Relaxed structures: ZnGa2GeO6

One point defect at a time was put into ZnGa2GeO6: O vacancy (next to 3 Ga); Ga-on-Zn antisite; Ge-on-Ga antisite. The perfect cell has 40 atoms. Its lattice was held, and the atoms relaxed.

ZnGa2GeO6 (P-3m1), relaxed in r2SCAN:
{"group": "P-3m1", "cell": {"a": 3.017, "c": 14.25}, "sites": [["Ga", "2d", "1/3", "2/3", 0.2957], ["Ge", "1a", 0, 0, 0], ["O", "2c", 0, 0, 0.2478], ["O", "2d", "1/3", "2/3", 0.0633], ["O", "2d", "1/3", "2/3", 0.4204], ["Zn", "1b", 0, 0, 0.5]]}

ZnGa2GeO6 (P-3m1), relaxed in PBEsol:
{"group": "P-3m1", "cell": {"a": 3.021, "c": 14.486}, "sites": [["Ga", "2d", "1/3", "2/3", 0.7008], ["Ge", "1a", 0, 0, 0], ["O", "2c", 0, 0, 0.2512], ["O", "2d", "1/3", "2/3", 0.5775], ["O", "2d", "1/3", "2/3", 0.9367], ["Zn", "1b", 0, 0, 0.5]]}

A neutral O vacancy (next to 3 Ga) in ZnGa2GeO6 (P-3m1), 40-atom cell, relaxed in r2SCAN:
{"group": "P3m1", "cell": {"a": 6.035, "c": 14.25}, "sites": [["Ga", "1b", "1/3", "2/3", 0.7023], ["Ga", "1c", "2/3", "1/3", 0.2951], ["Ga", "3d", 0.1567, 0.3134, 0.2941], ["Ga", "3d", 0.3334, 0.1667, 0.7033], ["Ge", "1a", 0, 0, 0.9998], ["Ge", "3d", 0.5, 0.0001, 0.0024], ["O", "1a", 0, 0, 0.7516], ["O", "1b", "1/3", "2/3", 0.5776], ["O", "1b", "1/3", "2/3", 0.9395], ["O", "1c", "2/3", "1/3", 0.0652], ["O", "1c", "2/3", "1/3", 0.4202], ["O", "3d", 0.0007, 0.5003, 0.7512], ["O", "3d", 0.0021, 0.5011, 0.2486], ["O", "3d", 0.1656, 0.3313, 0.0654], ["O", "3d", 0.1661, 0.3321, 0.4193], ["O", "3d", 0.3338, 0.1669, 0.5787], ["O", "3d", 0.3339, 0.167, 0.9384], ["Zn", "1a", 0, 0, 0.4994], ["Zn", "3d", 0.5001, 0.0003, 0.4981]]}

A neutral O vacancy (next to 3 Ga) in ZnGa2GeO6 (P-3m1), 40-atom cell, relaxed in PBEsol:
{"group": "P3m1", "cell": {"a": 6.043, "c": 14.486}, "sites": [["Ga", "1b", "1/3", "2/3", 0.6989], ["Ga", "1c", "2/3", "1/3", 0.2984], ["Ga", "3d", 0.1568, 0.3135, 0.2975], ["Ga", "3d", 0.3334, 0.1667, 0.6999], ["Ge", "1a", 0, 0, 0.0005], ["Ge", "3d", 0.5001, 0.0001, 0.0025], ["O", "1a", 0, 0, 0.748], ["O", "1b", "1/3", "2/3", 0.5754], ["O", "1b", "1/3", "2/3", 0.9396], ["O", "1c", "2/3", "1/3", 0.0655], ["O", "1c", "2/3", "1/3", 0.4222], ["O", "3d", 0.0007, 0.5003, 0.7477], ["O", "3d", 0.0022, 0.5011, 0.2522], ["O", "3d", 0.1657, 0.3315, 0.0657], ["O", "3d", 0.1661, 0.3321, 0.4215], ["O", "3d", 0.3339, 0.1669, 0.9386], ["O", "3d", 0.3339, 0.1669, 0.5765], ["Zn", "1a", 0, 0, 0.4993], ["Zn", "3d", 0.5002, 0.0003, 0.4982]]}

A neutral O vacancy (next to 3 Ga) in ZnGa2GeO6 (P-3m1), 40-atom cell, relaxed in r2SCAN+D3(BJ):
{"group": "P3m1", "cell": {"a": 6.024, "c": 13.946}, "sites": [["Ga", "1b", "1/3", "2/3", 0.7061], ["Ga", "1c", "2/3", "1/3", 0.2911], ["Ga", "3d", 0.1563, 0.3127, 0.2897], ["Ga", "3d", 0.3334, 0.1667, 0.7072], ["Ge", "1a", 0, 0, 0.9991], ["Ge", "3d", 0.5001, 0.0001, 0.0024], ["O", "1a", 0, 0, 0.7567], ["O", "1b", "1/3", "2/3", 0.5789], ["O", "1b", "1/3", "2/3", 0.9384], ["O", "1c", "2/3", "1/3", 0.0663], ["O", "1c", "2/3", "1/3", 0.4187], ["O", "3d", 0.0008, 0.5004, 0.7562], ["O", "3d", 0.0021, 0.5011, 0.2436], ["O", "3d", 0.1653, 0.3306, 0.0665], ["O", "3d", 0.166, 0.3321, 0.4175], ["O", "3d", 0.3337, 0.1669, 0.5801], ["O", "3d", 0.3341, 0.1671, 0.9369], ["Zn", "1a", 0, 0, 0.4991], ["Zn", "3d", 0.5001, 0.0002, 0.4979]]}

A neutral Ga-on-Zn antisite in ZnGa2GeO6 (P-3m1), 40-atom cell, relaxed in r2SCAN:
{"group": "P-3m1", "cell": {"a": 6.035, "c": 14.25}, "sites": [["Ga", "1b", 0, 0, 0.5], ["Ga", "2d", "1/3", "2/3", 0.7026], ["Ga", "6i", 0.1653, 0.3306, 0.2949], ["Ge", "1a", 0, 0, 0], ["Ge", "3e", 0, 0.5, 0], ["O", "2c", 0, 0, 0.2482], ["O", "2d", "1/3", "2/3", 0.5763], ["O", "2d", "1/3", "2/3", 0.9354], ["O", "6i", 0.0003, 0.5002, 0.2528], ["O", "6i", 0.1586, 0.3172, 0.4226], ["O", "6i", 0.1667, 0.3335, 0.0645], ["Zn", "3f", 0, 0.5, 0.5]]}

A neutral Ga-on-Zn antisite in ZnGa2GeO6 (P-3m1), 40-atom cell, relaxed in PBEsol:
{"group": "P-3m1", "cell": {"a": 6.043, "c": 14.486}, "sites": [["Ga", "1b", 0, 0, 0.5], ["Ga", "2d", "1/3", "2/3", 0.6991], ["Ga", "6i", 0.1653, 0.3306, 0.2982], ["Ge", "1a", 0, 0, 0], ["Ge", "3e", 0, 0.5, 0], ["O", "2c", 0, 0, 0.2505], ["O", "2d", "1/3", "2/3", 0.5745], ["O", "2d", "1/3", "2/3", 0.9359], ["O", "6i", 0.0002, 0.5001, 0.255], ["O", "6i", 0.1591, 0.3181, 0.4243], ["O", "6i", 0.1667, 0.3334, 0.064], ["Zn", "3f", 0, 0.5, 0.5]]}

A neutral Ga-on-Zn antisite in ZnGa2GeO6 (P-3m1), 40-atom cell, relaxed in r2SCAN+D3(BJ):
{"group": "P-3m1", "cell": {"a": 6.024, "c": 13.946}, "sites": [["Ga", "1b", 0, 0, 0.5], ["Ga", "2d", "1/3", "2/3", 0.7067], ["Ga", "6i", 0.1653, 0.3306, 0.2907], ["Ge", "1a", 0, 0, 0], ["Ge", "3e", 0, 0.5, 0], ["O", "2c", 0, 0, 0.2435], ["O", "2d", "1/3", "2/3", 0.5778], ["O", "2d", "1/3", "2/3", 0.9338], ["O", "6i", 0.0003, 0.5002, 0.2482], ["O", "6i", 0.1586, 0.3172, 0.4211], ["O", "6i", 0.1668, 0.3335, 0.0661], ["Zn", "3f", 0, 0.5, 0.5]]}

A neutral Ge-on-Ga antisite in ZnGa2GeO6 (P-3m1), 40-atom cell, relaxed in r2SCAN:
{"group": "P3m1", "cell": {"a": 6.035, "c": 14.25}, "sites": [["Ga", "1b", "1/3", "2/3", 0.2917], ["Ga", "3d", 0.3325, 0.1663, 0.2959], ["Ga", "3d", 0.501, 0.0019, 0.7036], ["Ge", "1a", 0, 0, 0.7071], ["Ge", "1c", "2/3", "1/3", 0], ["Ge", "3d", 0.1667, 0.3334, 0.0005], ["O", "1a", 0, 0, 0.5865], ["O", "1a", 0, 0, 0.9359], ["O", "1b", "1/3", "2/3", 0.0647], ["O", "1b", "1/3", "2/3", 0.4175], ["O", "1c", "2/3", "1/3", 0.2509], ["O", "1c", "2/3", "1/3", 0.7515], ["O", "3d", 0.0008, 0.5004, 0.9359], ["O", "3d", 0.0021, 0.5011, 0.5787], ["O", "3d", 0.1623, 0.3246, 0.7521], ["O", "3d", 0.1657, 0.3314, 0.2486], ["O", "3d", 0.3306, 0.1653, 0.4217], ["O", "3d", 0.3335, 0.1668, 0.0642], ["Zn", "1c", "2/3", "1/3", 0.4993], ["Zn", "3d", 0.169, 0.338, 0.4973]]}

A neutral Ge-on-Ga antisite in ZnGa2GeO6 (P-3m1), 40-atom cell, relaxed in PBEsol:
{"group": "P3m1", "cell": {"a": 6.043, "c": 14.486}, "sites": [["Ga", "1b", "1/3", "2/3", 0.2955], ["Ga", "3d", 0.3324, 0.1662, 0.2995], ["Ga", "3d", 0.501, 0.002, 0.7001], ["Ge", "1a", 0, 0, 0.7039], ["Ge", "1c", "2/3", "1/3", 0.9998], ["Ge", "3d", 0.1667, 0.3334, 0.0002], ["O", "1a", 0, 0, 0.5844], ["O", "1a", 0, 0, 0.9359], ["O", "1b", "1/3", "2/3", 0.0641], ["O", "1b", "1/3", "2/3", 0.4196], ["O", "1c", "2/3", "1/3", 0.2538], ["O", "1c", "2/3", "1/3", 0.7489], ["O", "3d", 0.0006, 0.5003, 0.936], ["O", "3d", 0.0021, 0.5011, 0.5767], ["O", "3d", 0.1629, 0.3257, 0.7496], ["O", "3d", 0.1657, 0.3314, 0.2514], ["O", "3d", 0.3306, 0.1653, 0.4237], ["O", "3d", 0.3335, 0.1667, 0.0636], ["Zn", "1c", "2/3", "1/3", 0.4994], ["Zn", "3d", 0.1689, 0.3379, 0.4975]]}

A neutral Ge-on-Ga antisite in ZnGa2GeO6 (P-3m1), 40-atom cell, relaxed in r2SCAN+D3(BJ):
{"group": "P3m1", "cell": {"a": 6.024, "c": 13.946}, "sites": [["Ga", "1b", "1/3", "2/3", 0.2874], ["Ga", "3d", 0.3326, 0.1663, 0.2919], ["Ga", "3d", 0.501, 0.002, 0.7076], ["Ge", "1a", 0, 0, 0.7107], ["Ge", "1c", "2/3", "1/3", 0], ["Ge", "3d", 0.1667, 0.3334, 0.0008], ["O", "1a", 0, 0, 0.5877], ["O", "1a", 0, 0, 0.9348], ["O", "1b", "1/3", "2/3", 0.0664], ["O", "1b", "1/3", "2/3", 0.4158], ["O", "1c", "2/3", "1/3", 0.2461], ["O", "1c", "2/3", "1/3", 0.7564], ["O", "3d", 0.0011, 0.5005, 0.9346], ["O", "3d", 0.0022, 0.5011, 0.5802], ["O", "3d", 0.1622, 0.3244, 0.7566], ["O", "3d", 0.1656, 0.3312, 0.2438], ["O", "3d", 0.3307, 0.1653, 0.4203], ["O", "3d", 0.3337, 0.1669, 0.0657], ["Zn", "1c", "2/3", "1/3", 0.4992], ["Zn", "3d", 0.1691, 0.3381, 0.4971]]}
